Relaxed structures: TaMoN2

In TaMoN2, every Mo atom was replaced by Ti, V or Ru. Each began in the structure of TaMoN2, and the atoms and the lattice relaxed within its symmetry.

TaMoN2 (P321), relaxed in PBEsol (our DFT code):
{"group": "P321", "cell": {"a": 5.14, "c": 5.733}, "sites": [["Mo", "1b", 0, 0, 0.5], ["Mo", "2d", "1/3", "2/3", 0.7503], ["N", "3e", 0, 0.3907, 0], ["N", "3f", 0, 0.3863, 0.5], ["Ta", "1a", 0, 0, 0], ["Ta", "2d", "1/3", "2/3", 0.2521]]}

TaMoN2 (P321), relaxed in SG4 (VASP):
{"group": "P321", "cell": {"a": 5.135, "c": 5.738}, "sites": [["Mo", "1b", 0, 0, 0.5], ["Mo", "2d", "1/3", "2/3", 0.7503], ["N", "3e", 0, 0.3915, 0], ["N", "3f", 0, 0.3866, 0.5], ["Ta", "1a", 0, 0, 0], ["Ta", "2d", "1/3", "2/3", 0.2521]]}

TaMoN2 (P321), relaxed in r2SCAN+SOC (our DFT code):
{"group": "P321", "cell": {"a": 5.169, "c": 5.756}, "sites": [["Mo", "1b", 0, 0, 0.5], ["Mo", "2d", "1/3", "2/3", 0.7508], ["N", "3e", 0, 0.3884, 0], ["N", "3f", 0, 0.3856, 0.5], ["Ta", "1a", 0, 0, 0], ["Ta", "2d", "1/3", "2/3", 0.2524]]}

TaMoN2 (P321), relaxed in HSE06 (our DFT code):
{"group": "P321", "cell": {"a": 5.147, "c": 5.723}, "sites": [["Mo", "1b", 0, 0, 0.5], ["Mo", "2d", "1/3", "2/3", 0.751], ["N", "3e", 0, 0.3893, 0], ["N", "3f", 0, 0.3854, 0.5], ["Ta", "1a", 0, 0, 0], ["Ta", "2d", "1/3", "2/3", 0.2525]]}

TaMoN2 (P321), relaxed in HSEsol+SOC (our DFT code):
{"group": "P321", "cell": {"a": 5.117, "c": 5.691}, "sites": [["Mo", "1b", 0, 0, 0.5], ["Mo", "2d", "1/3", "2/3", 0.7509], ["N", "3e", 0, 0.39, 0], ["N", "3f", 0, 0.386, 0.5], ["Ta", "1a", 0, 0, 0], ["Ta", "2d", "1/3", "2/3", 0.2524]]}

TaTiN2 (P321), relaxed in PBEsol (our DFT code):
{"group": "P321", "cell": {"a": 5.111, "c": 5.699}, "sites": [["N", "3e", 0, 0.394, 0], ["N", "3f", 0, 0.39, 0.5], ["Ta", "1a", 0, 0, 0], ["Ta", "2d", "1/3", "2/3", 0.253], ["Ti", "1b", 0, 0, 0.5], ["Ti", "2d", "1/3", "2/3", 0.748]]}

TaTiN2 (P321), relaxed in SG4 (VASP):
{"group": "P321", "cell": {"a": 5.108, "c": 5.706}, "sites": [["N", "3e", 0, 0.3947, 0], ["N", "3f", 0, 0.3903, 0.5], ["Ta", "1a", 0, 0, 0], ["Ta", "2d", "1/3", "2/3", 0.253], ["Ti", "1b", 0, 0, 0.5], ["Ti", "2d", "1/3", "2/3", 0.748]]}

TaTiN2 (P321), relaxed in r2SCAN+SOC (our DFT code):
{"group": "P321", "cell": {"a": 5.135, "c": 5.732}, "sites": [["N", "3e", 0, 0.3926, 0], ["N", "3f", 0, 0.3895, 0.5], ["Ta", "1a", 0, 0, 0], ["Ta", "2d", "1/3", "2/3", 0.2531], ["Ti", "1b", 0, 0, 0.5], ["Ti", "2d", "1/3", "2/3", 0.7479]]}

TaTiN2 (P321), relaxed in HSE06 (our DFT code):
{"group": "P321", "cell": {"a": 5.115, "c": 5.716}, "sites": [["N", "3e", 0, 0.3934, 0], ["N", "3f", 0, 0.3884, 0.5], ["Ta", "1a", 0, 0, 0], ["Ta", "2d", "1/3", "2/3", 0.2529], ["Ti", "1b", 0, 0, 0.5], ["Ti", "2d", "1/3", "2/3", 0.7479]]}

TaTiN2 (P321), relaxed in HSEsol+SOC (our DFT code):
{"group": "P321", "cell": {"a": 5.083, "c": 5.68}, "sites": [["N", "3e", 0, 0.3941, 0], ["N", "3f", 0, 0.3888, 0.5], ["Ta", "1a", 0, 0, 0], ["Ta", "2d", "1/3", "2/3", 0.2528], ["Ti", "1b", 0, 0, 0.5], ["Ti", "2d", "1/3", "2/3", 0.748]]}

TaVN2 (P321), relaxed in r2SCAN (our DFT code):
{"group": "P321", "cell": {"a": 5.07, "c": 5.596}, "sites": [["N", "3e", 0, 0.3939, 0], ["N", "3f", 0, 0.3783, 0.5], ["Ta", "1a", 0, 0, 0], ["Ta", "2d", "1/3", "2/3", 0.2538], ["V", "1b", 0, 0, 0.5], ["V", "2d", "1/3", "2/3", 0.7487]]}

TaVN2 (P321), relaxed in SG4 (VASP):
{"group": "P321", "cell": {"a": 5.045, "c": 5.573}, "sites": [["N", "3e", 0, 0.3961, 0], ["N", "3f", 0, 0.3794, 0.5], ["Ta", "1a", 0, 0, 0], ["Ta", "2d", "1/3", "2/3", 0.2538], ["V", "1b", 0, 0, 0.5], ["V", "2d", "1/3", "2/3", 0.7489]]}

TaVN2 (P321), relaxed in r2SCAN+SOC (our DFT code):
{"group": "P321", "cell": {"a": 5.069, "c": 5.595}, "sites": [["N", "3e", 0, 0.3938, 0], ["N", "3f", 0, 0.3783, 0.5], ["Ta", "1a", 0, 0, 0], ["Ta", "2d", "1/3", "2/3", 0.2537], ["V", "1b", 0, 0, 0.5], ["V", "2d", "1/3", "2/3", 0.7486]]}

TaVN2 (P321), relaxed in HSE06 (our DFT code):
{"group": "P321", "cell": {"a": 5.044, "c": 5.575}, "sites": [["N", "3e", 0, 0.3944, 0], ["N", "3f", 0, 0.3771, 0.5], ["Ta", "1a", 0, 0, 0], ["Ta", "2d", "1/3", "2/3", 0.2535], ["V", "1b", 0, 0, 0.5], ["V", "2d", "1/3", "2/3", 0.7488]]}

TaVN2 (P321), relaxed in HSEsol+SOC (our DFT code):
{"group": "P321", "cell": {"a": 5.012, "c": 5.539}, "sites": [["N", "3e", 0, 0.3952, 0], ["N", "3f", 0, 0.3775, 0.5], ["Ta", "1a", 0, 0, 0], ["Ta", "2d", "1/3", "2/3", 0.2535], ["V", "1b", 0, 0, 0.5], ["V", "2d", "1/3", "2/3", 0.7488]]}

TaRuN2 (P321), unstable to distortion according to a learned potential, relaxed in PBEsol (our DFT code):
{"group": "P321", "cell": {"a": 5.179, "c": 5.624}, "sites": [["N", "3e", 0, 0.3826, 0], ["N", "3f", 0, 0.379, 0.5], ["Ru", "1b", 0, 0, 0.5], ["Ru", "2d", "1/3", "2/3", 0.7443], ["Ta", "1a", 0, 0, 0], ["Ta", "2d", "1/3", "2/3", 0.251]]}

TaRuN2 (P321), unstable to distortion according to a learned potential, relaxed in SG4 (VASP):
{"group": "P321", "cell": {"a": 5.172, "c": 5.63}, "sites": [["N", "3e", 0, 0.3837, 0], ["N", "3f", 0, 0.3795, 0.5], ["Ru", "1b", 0, 0, 0.5], ["Ru", "2d", "1/3", "2/3", 0.7443], ["Ta", "1a", 0, 0, 0], ["Ta", "2d", "1/3", "2/3", 0.251]]}

TaRuN2 (P321), unstable to distortion according to a learned potential, relaxed in r2SCAN+SOC (our DFT code):
{"group": "P321", "cell": {"a": 5.199, "c": 5.665}, "sites": [["N", "3e", 0, 0.3808, 0], ["N", "3f", 0, 0.38, 0.5], ["Ru", "1b", 0, 0, 0.5], ["Ru", "2d", "1/3", "2/3", 0.7434], ["Ta", "1a", 0, 0, 0], ["Ta", "2d", "1/3", "2/3", 0.2513]]}

TaRuN2 (P321), unstable to distortion according to a learned potential, relaxed in HSE06 (our DFT code):
{"group": "P321", "cell": {"a": 5.158, "c": 5.673}, "sites": [["N", "3e", 0, 0.3825, 0], ["N", "3f", 0, 0.3784, 0.5], ["Ru", "1b", 0, 0, 0.5], ["Ru", "2d", "1/3", "2/3", 0.7388], ["Ta", "1a", 0, 0, 0], ["Ta", "2d", "1/3", "2/3", 0.2499]]}

TaRuN2 (P321), unstable to distortion according to a learned potential, relaxed in HSEsol+SOC (our DFT code):
{"group": "P321", "cell": {"a": 5.128, "c": 5.635}, "sites": [["N", "3e", 0, 0.3833, 0], ["N", "3f", 0, 0.3787, 0.5], ["Ru", "1b", 0, 0, 0.5], ["Ru", "2d", "1/3", "2/3", 0.7393], ["Ta", "1a", 0, 0, 0], ["Ta", "2d", "1/3", "2/3", 0.2498]]}

TaTiN2 (P321), held on the lattice of TaMoN2, relaxed in r2SCAN (our DFT code):
{"group": "P321", "cell": {"a": 5.17, "c": 5.757}, "sites": [["N", "3e", 0, 0.3914, 0], ["N", "3f", 0, 0.3891, 0.5], ["Ta", "1a", 0, 0, 0], ["Ta", "2d", "1/3", "2/3", 0.2532], ["Ti", "1b", 0, 0, 0.5], ["Ti", "2d", "1/3", "2/3", 0.7478]]}

TaTiN2 (P321), held on the lattice of TaMoN2, relaxed in PBEsol (our DFT code):
{"group": "P321", "cell": {"a": 5.14, "c": 5.733}, "sites": [["N", "3e", 0, 0.393, 0], ["N", "3f", 0, 0.3897, 0.5], ["Ta", "1a", 0, 0, 0], ["Ta", "2d", "1/3", "2/3", 0.2531], ["Ti", "1b", 0, 0, 0.5], ["Ti", "2d", "1/3", "2/3", 0.7479]]}

TaTiN2 (P321), held on the lattice of TaMoN2, relaxed in SG4 (VASP):
{"group": "P321", "cell": {"a": 5.135, "c": 5.738}, "sites": [["N", "3e", 0, 0.3938, 0], ["N", "3f", 0, 0.39, 0.5], ["Ta", "1a", 0, 0, 0], ["Ta", "2d", "1/3", "2/3", 0.2531], ["Ti", "1b", 0, 0, 0.5], ["Ti", "2d", "1/3", "2/3", 0.7479]]}

TaTiN2 (P321), held on the lattice of TaMoN2, relaxed in r2SCAN+SOC (our DFT code):
{"group": "P321", "cell": {"a": 5.169, "c": 5.756}, "sites": [["N", "3e", 0, 0.3914, 0], ["N", "3f", 0, 0.3891, 0.5], ["Ta", "1a", 0, 0, 0], ["Ta", "2d", "1/3", "2/3", 0.2532], ["Ti", "1b", 0, 0, 0.5], ["Ti", "2d", "1/3", "2/3", 0.7479]]}

TaTiN2 (P321), held on the lattice of TaMoN2, relaxed in HSE06 (our DFT code):
{"group": "P321", "cell": {"a": 5.147, "c": 5.723}, "sites": [["N", "3e", 0, 0.3923, 0], ["N", "3f", 0, 0.3881, 0.5], ["Ta", "1a", 0, 0, 0], ["Ta", "2d", "1/3", "2/3", 0.2529], ["Ti", "1b", 0, 0, 0.5], ["Ti", "2d", "1/3", "2/3", 0.7479]]}

TaTiN2 (P321), held on the lattice of TaMoN2, relaxed in HSEsol+SOC (our DFT code):
{"group": "P321", "cell": {"a": 5.117, "c": 5.691}, "sites": [["N", "3e", 0, 0.3929, 0], ["N", "3f", 0, 0.3885, 0.5], ["Ta", "1a", 0, 0, 0], ["Ta", "2d", "1/3", "2/3", 0.2528], ["Ti", "1b", 0, 0, 0.5], ["Ti", "2d", "1/3", "2/3", 0.748]]}
